Relaxed structures: AgSnSe2

One point defect at a time was put into AgSnSe2: Sn vacancy; Ag-on-Sn antisite; B interstitial. The perfect cell has 28 atoms. Its lattice was held, and the atoms relaxed.

A neutral Ag-on-Sn antisite in AgSnSe2 (R-3m), 28-atom cell, relaxed in PBE (VASP):
{"group": "R-3", "cell": {"a": 10.763, "c": 19.752}, "sites": [["Ag", "3a", 0, 0, 0], ["Ag", "3b", 0, 0, 0.5], ["Ag", "18f", 0.0443, 0.8052, 0.1676], ["Se", "6c", 0, 0, 0.2474], ["Se", "18f", 0.0437, 0.8059, 0.915], ["Se", "18f", 0.0456, 0.8105, 0.4172], ["Sn", "18f", 0.0525, 0.8093, 0.6677]]}

A neutral B interstitial in AgSnSe2 (R-3m), 28-atom cell, relaxed in PBE (VASP):
29
Lattice="-4.0681 -4.6974 -6.5841 2.034 -5.8718 6.5841 -6.1021 1.1744 6.5841" pbc="T T T"
Se -4.114 -4.813 -1.49
Ag -6.134 -3.543 -0.101
Ag -10.066 -3.552 0.035
Ag -2.137 -3.584 0.144
Ag -3.88 -7.001 0.211
Se -6.189 -6.028 1.466
Se -0.03 -2.447 1.542
Se -8.02 -2.332 1.462
Se -4.154 -2.263 1.464
Se -3.927 -9.377 1.642
Se -1.969 -5.824 1.971
Sn -4.819 -4.341 2.944
Sn -5.955 -8.22 3.345
Sn -8.3 -4.774 3.276
Sn -2.025 -1.22 3.263
Sn -6.141 -1.032 3.3
Sn -1.813 -8.372 3.353
Sn 0.271 -4.676 3.375
B -2.948 -5.272 3.701
Se -2.076 -3.773 4.826
Se -3.693 -6.82 4.864
Se -6.25 -3.531 5.02
Se -4.023 -0.08 5.025
Se -8.044 -6.967 5.136
Se 0.1 -7.035 5.112
Ag -4.142 -2.46 6.397
Ag -5.867 -5.901 6.483
Ag -1.824 -5.749 6.716
Se -3.97 -4.644 8.148
